Hexagonal HfZrMoC from first principles

HfZrMoC was modelled from HfTiWC (P-6m2; itself made from Nb2AlC by substitution) by replacing Ti by Zr, then replacing W by Mo.

Structure relaxed by PBEsol in the program GPAW. Relaxed separately: the machine-learned potential MACE-MPA-0.

Computing times, on virtual CPUs of a shared server
Method | k-points | One run
PBEsol (GPAW) | 13×13×2 | 1.9 min on 4 CPUs
MACE-MPA-0 | n/a | under 1 s on 1 CPU
One run is the wall time to compute the 8-atom cell from scratch, at fixed geometry with those k-points, plus any analysis of its bands, orbitals and charges, which differs between methods.

A machine-learned potential finds that this structure, once disturbed, distorts and gains at least 31 meV per atom. The density of states is a broadened average over interpolated bands, and can be 20% or more from the value at the Fermi level itself. The formation energy's elemental references include diamond-cubic C.

The crystal is hexagonal, P-6m2 (No. 187), with a = 3.118 Å, c = 15.269 Å. Its sites are C 2g (0, 0, 0.2359); Zr 1d (1/3, 2/3, 1/2), 1e (2/3, 1/3, 0); Hf 2i (2/3, 1/3, 0.3232); Mo 2h (1/3, 2/3, 0.1628).

Formation energy (eV/atom): PBEsol gives −0.264, MACE-MPA-0 gives −0.280
Volume per atom (Å³): PBEsol gives 16.07, MACE-MPA-0 gives 16.30
Density of states at E_F (states/eV per atom): PBEsol gives 0.97

It has no band gap in PBEsol, and the states at the Fermi level are mainly Mo d and Zr d.

At 0 K, MACE-MPA-0 finds it unstable, with imaginary vibration at the zone centre (down to 49i cm⁻¹).